Y2NiZn3 (Pmm2)

This crystal was modelled from La2NiZn3 (Pmm2) by replacing La by Y.

The geometry is from PBEsol (VASP, 500 eV cutoff) under symmetry constraints. Values from the machine-learned potential MACE-MPA-0 and r2SCAN (VASP) follow a separate relaxation.

Computing times, on virtual CPUs of a shared Intel Xeon server
Method | k-points | One run
PBEsol (VASP) | 9×8×5 | not given
r2SCAN-L (VASP) | 9×8×5 | not given
rMS-RPBEl (VASP) | 9×8×5 | not given
r2SCAN (VASP) | 9×8×5 | not given
MACE-MPA-0 | n/a | under 1 s on 1 CPU
PBEsol+DMFT (w2dynamics) | 10×8×6 | 5.6 min on 8 CPUs
One run is the wall time to compute the 6-atom cell from scratch, at fixed geometry with those k-points, plus any analysis of its bands, orbitals and charges, which differs between methods. DMFT's k-points and times are for primitive cells, which can have fewer atoms, and one run covers its bands and all the iterations of its loop.

A machine-learned potential finds that this structure, once disturbed, distorts and gains at least 8 meV per atom. The properties listed below are for a state with no moment on Ni. The density of states is a broadened average over interpolated bands, and can be 20% or more from the value at the Fermi level itself.

The crystal is orthorhombic (Pmm2). Its primitive cell in fractional coordinates:
a, b, c = 3.542, 4.263, 7.435 Å; α, β, γ = 90°, 90°, 90°
Ni 0.5 0 0.307
Zn 0.5 0 0.6371
Zn 0.5 0.5 0.1419
Zn 0.5 0.5 0.8061
Y 0 0 0.9977
Y 0 0.5 0.4559

At 0 K, MACE-MPA-0 finds it unstable, with imaginary vibration in a supercell of 24 atoms (down to 32i cm⁻¹).

Property | PBEsol | MACE-MPA-0 | r2SCAN
Formation energy (eV/atom) | −0.391 | −0.400 | −0.420
Volume per atom (Å³) | 18.71 | 19.81 | 19.32
Bulk modulus (GPa) | n/a | 61 | n/a
Density of states at E_F (states/eV per atom) | 0.81 | n/a | 0.73

It has no band gap in PBEsol. Dynamical mean-field theory (PBEsol+DMFT in w2dynamics; U = 8.5 eV and J = 0.93 eV on Ni d) describes the paramagnet at 600 K. Such results depend on U and J. The paramagnet is a Fermi liquid. It has a mass enhancement of 1.0 and no large unscreened d moment.